Tetragonal HfZrGeSnO8 from first principles

HfZrGeSnO8 was modelled from Zr2GeSiO8 (I-4; itself made from ZrGeO4 by substitution) by replacing 50% of the Zr by Hf in an ordered pattern, then replacing Si by Sn.

Method
The geometry is from PBEsol (our DFT code, 420 eV cutoff) under symmetry constraints. Single-point runs followed with the hybrid HSE06 (VASP) and mBJ (VASP). Values from the machine-learned potential SevenNet-0+D3(BJ) follow a separate relaxation.

Computing times, on virtual CPUs of a shared Intel Xeon (Granite Rapids) server
Method | k-points | One run
PBEsol (our DFT code) | 6×6×6 | 2.1 min on 1 CPU
mBJ (VASP) | 6×6×6 | not given
HSE06 (VASP) | 3×3×3 | not given
SevenNet-0+D3(BJ) | n/a | under 1 s on 1 CPU
One run is the wall time to compute the 12-atom cell from scratch, at fixed geometry with those k-points, plus any analysis of its bands, orbitals and charges, which differs between methods.

Structure
data_HfZrGeSnO8
_symmetry_space_group_name_H-M 'I-4'
_symmetry_Int_Tables_number 82
_cell_length_a 4.976
_cell_length_b 4.976
_cell_length_c 10.527
_cell_angle_alpha 90
_cell_angle_beta 90
_cell_angle_gamma 90
loop_
_atom_site_label
_atom_site_fract_x
_atom_site_fract_y
_atom_site_fract_z
O1 0.1909 0.2042 0.3386
O2 0.2398 0.1945 0.0869
Sn1 0 0.5 0.25
Ge1 0 0 0
Hf1 0.5 0 0.25
Zr1 0 0 0.5

Hf has 8 O at 2.07 to 2.36 Å; Zr has 8 O at 2.20 Å; Sn has 8 O at 1.98 to 2.59 Å.

Stability
At 0 K, PBEsol finds it unstable against strain.

Properties
Band gap (eV): PBEsol gives 3.43, HSE06 gives 5.26, mBJ gives 5.20
Formation energy (eV/atom): PBEsol gives −2.614, SevenNet-0+D3(BJ) gives −2.642
Volume per atom (Å³): PBEsol gives 10.86, SevenNet-0+D3(BJ) gives 11.09
Harmonic-mean electron mass (m_e): PBEsol gives 0.491
Highest TO phonon at Γ (cm⁻¹): PBEsol gives 738, SevenNet-0+D3(BJ) gives 713

In PBEsol the gap is indirect; the valence edge is mainly O p; the conduction edge is mainly Sn s, O s and O p.